Relaxed structures: MgZrPt4Ga2

Biaxial strain was applied to MgZrPt4Ga2 in the (001) plane. Positive strain is tensile. Indices refer to the conventional cell of the ordered crystal (Amm2). The atoms and the rest of the lattice relaxed, so that the only stress is the imposed one.

MgZrPt4Ga2 (Amm2), +1% biaxial strain in the (001) plane, relaxed in r2SCAN (VASP):
{"group": "Amm2", "cell": {"a": 7.259, "b": 3.446, "c": 10.614}, "sites": [["Ga", "2a", 0, 0, 0.2847], ["Ga", "2b", 0.5, 0, 0.7992], ["Mg", "2b", 0.5, 0, 0.0735], ["Pt", "4c", 0.2031, 0, 0.6721], ["Pt", "4c", 0.2936, 0, 0.4167], ["Zr", "2a", 0, 0, 0.0061]]}

MgZrPt4Ga2 (Amm2), +1% biaxial strain in the (001) plane, relaxed in PBEsol (VASP):
{"group": "Amm2", "cell": {"a": 7.258, "b": 3.416, "c": 10.53}, "sites": [["Ga", "2a", 0, 0, 0.2845], ["Ga", "2b", 0.5, 0, 0.7995], ["Mg", "2b", 0.5, 0, 0.0749], ["Pt", "4c", 0.2029, 0, 0.672], ["Pt", "4c", 0.2932, 0, 0.4167], ["Zr", "2a", 0, 0, 0.005]]}

MgZrPt4Ga2 (Amm2), +2% biaxial strain in the (001) plane, relaxed in r2SCAN (VASP):
{"group": "Amm2", "cell": {"a": 7.331, "b": 3.48, "c": 10.483}, "sites": [["Ga", "2a", 0, 0, 0.2841], ["Ga", "2b", 0.5, 0, 0.7998], ["Mg", "2b", 0.5, 0, 0.0741], ["Pt", "4c", 0.2023, 0, 0.6731], ["Pt", "4c", 0.2939, 0, 0.416], ["Zr", "2a", 0, 0, 0.0048]]}

MgZrPt4Ga2 (Amm2), +2% biaxial strain in the (001) plane, relaxed in PBEsol (VASP):
{"group": "Amm2", "cell": {"a": 7.33, "b": 3.45, "c": 10.398}, "sites": [["Ga", "2a", 0, 0, 0.2839], ["Ga", "2b", 0.5, 0, 0.8], ["Mg", "2b", 0.5, 0, 0.0756], ["Pt", "4c", 0.2021, 0, 0.6731], ["Pt", "4c", 0.2934, 0, 0.4159], ["Zr", "2a", 0, 0, 0.0038]]}

MgZrPt4Ga2 (Amm2), +3% biaxial strain in the (001) plane, relaxed in r2SCAN (VASP):
{"group": "Amm2", "cell": {"a": 7.403, "b": 3.514, "c": 10.358}, "sites": [["Ga", "2a", 0, 0, 0.2835], ["Ga", "2b", 0.5, 0, 0.8003], ["Mg", "2b", 0.5, 0, 0.0749], ["Pt", "4c", 0.2012, 0, 0.6742], ["Pt", "4c", 0.2942, 0, 0.4153], ["Zr", "2a", 0, 0, 0.0036]]}

MgZrPt4Ga2 (Amm2), +3% biaxial strain in the (001) plane, relaxed in PBEsol (VASP):
{"group": "Amm2", "cell": {"a": 7.402, "b": 3.484, "c": 10.272}, "sites": [["Ga", "2a", 0, 0, 0.2832], ["Ga", "2b", 0.5, 0, 0.8006], ["Mg", "2b", 0.5, 0, 0.0764], ["Pt", "4c", 0.2012, 0, 0.6741], ["Pt", "4c", 0.2936, 0, 0.4151], ["Zr", "2a", 0, 0, 0.0025]]}

MgZrPt4Ga2 (Amm2), +3% biaxial strain in the (001) plane, other dimensions held, relaxed in r2SCAN (VASP):
{"group": "Amm2", "cell": {"a": 7.403, "b": 3.514, "c": 10.753}, "sites": [["Ga", "2a", 0, 0, 0.2849], ["Ga", "2b", 0.5, 0, 0.8001], ["Mg", "2b", 0.5, 0, 0.0714], ["Pt", "4c", 0.201, 0, 0.6717], ["Pt", "4c", 0.2913, 0, 0.4165], ["Zr", "2a", 0, 0, 0.0083]]}

MgZrPt4Ga2 (Amm2), +3% biaxial strain in the (001) plane, other dimensions held, relaxed in PBEsol (VASP):
{"group": "Amm2", "cell": {"a": 7.402, "b": 3.484, "c": 10.668}, "sites": [["Ga", "2a", 0, 0, 0.2845], ["Ga", "2b", 0.5, 0, 0.8005], ["Mg", "2b", 0.5, 0, 0.0732], ["Pt", "4c", 0.2008, 0, 0.6716], ["Pt", "4c", 0.2908, 0, 0.4164], ["Zr", "2a", 0, 0, 0.0069]]}
